Relaxed structures: MoInO4

In MoInO4, a fraction x of the In atoms was replaced by Ga. Every composition used one cell of 12 atoms with 2 of these sites, and the atoms and the lattice relaxed.

MoInO4 (C2/c), relaxed in PBEsol (VASP):
{"group": "C2/c", "cell": {"a": 6.867, "b": 10.893, "c": 4.931, "beta": 131.18}, "sites": [["In", "4e", 0, 0.1338, 0.75], ["Mo", "4e", 0, 0.4007, 0.25], ["O", "8f", 0.1626, 0.2954, 0.1655], ["O", "8f", 0.2435, 0.4666, 0.7186]]}

Mo2InGaO8 (C2), spin-polarized, relaxed in PBEsol (VASP) (doubtful):
{"group": "C2", "cell": {"a": 6.826, "b": 11.053, "c": 4.81, "beta": 133.55}, "sites": [["Ga", "2b", 0, 0.1527, 0.5], ["In", "2a", 0, 0.8542, 0], ["Mo", "2a", 0, 0.3994, 0], ["Mo", "2b", 0, 0.5989, 0.5], ["O", "4c", 0.1706, 0.2938, 0.9235], ["O", "4c", 0.1871, 0.6979, 0.4327], ["O", "4c", 0.2238, 0.4615, 0.4967], ["O", "4c", 0.2465, 0.0442, 0.9766]]}

MoGaO4 (I41/a), spin-polarized, relaxed in PBEsol (VASP):
{"group": "I4_1/a", "origin": 2, "cell": {"a": 4.837, "c": 9.873}, "sites": [["Ga", "4a", 0, 0.25, 0.125], ["Mo", "4b", 0, 0.25, 0.625], ["O", "16f", 0.1828, 0.4645, 0.7855]]}
